Computed properties of Ta4V2FeRu (P4/mmm)

Ta4V2FeRu was modelled from Ta2VFe (P4/mmm) by making a 1 + 1 superlattice of Fe and Ru (001) planes.

Method
We optimised the atoms and lattice with plane-wave PBEsol in VASP, keeping the symmetry. For comparison we relaxed it with the machine-learned potential PET-OMat-S.

Computing times, on virtual CPUs of a shared Intel Xeon server
Method | k-points | One run
PBEsol (VASP) | 12×12×3 | not given
TASK (VASP) | 12×12×3 | not given
r2SCAN (VASP) | 12×12×3 | not given
PET-OMat-S | n/a | under 1 s on 1 CPU
PBEsol+DMFT (w2dynamics) | 12×12×4 | 20 min on 8 CPUs
One run is the wall time to compute the 8-atom cell from scratch, at fixed geometry with those k-points, plus any analysis of its bands, orbitals and charges, which differs between methods. DMFT's k-points and times are for primitive cells, which can have fewer atoms, and one run covers its bands and all the iterations of its loop.

The anisotropy is the energy with the spins across an axis, as a mean over such directions, less that with them along it. Here that axis is the crystal's main axis of symmetry. It is the spin-orbit part alone, with no dipolar or shape energy, for a perfectly ordered crystal at 0 K, from the magnetic force theorem on a finer k-mesh than the one listed (in the first method, 21×21×5). In tests on 17 metals, PBEsol gave the measured sign for 16, but came within a factor of two for only 10. The spins were started parallel, and another order may lie lower.

Structure
{"space_group": "P4/mmm (No. 123)", "abc_angstrom": [3.092, 3.092, 12.48], "angles": [90, 90, 90], "sites": [["V", "2h", 0.5, 0.5, 0.2543], ["Ru", "1c", 0.5, 0.5, 0], ["Fe", "1d", 0.5, 0.5, 0.5], ["Ta", "2g", 0, 0, 0.1295], ["Ta", "2g", 0, 0, 0.3798]]}

Properties
Method | Formation energy (eV/atom) | Spin moment per atom (μB) | Volume per atom (Å³) | Magnetocrystalline anisotropy (positive for an easy axis), in meV/atom
PBEsol | −0.216 | 0.03 | 14.91 | −0.053
PET-OMat-S | −0.209 | n/a | 15.44 | n/a

It has no band gap in PBEsol, and the states at the Fermi level are mainly V d and Ta d. With levels on about a quarter more k-points along each axis than its usual fine mesh, PBEsol gives a magnetocrystalline anisotropy (positive for an easy axis) of −0.064 meV/atom. Dynamical mean-field theory (PBEsol+DMFT in w2dynamics; U = 6.6 eV and J = 0.82 eV on Fe d; U = 4.7 eV and J = 0.62 eV on Ru d; U = 4.9 eV and J = 0.64 eV on V d) describes the paramagnet at 600 K. Such results depend on U and J. The paramagnet is a Fermi liquid. It has a mass enhancement of 1.3 and no large unscreened d moment.

Stability
At 0 K, PET-OMat-S finds no imaginary vibration in a supercell of 32 atoms.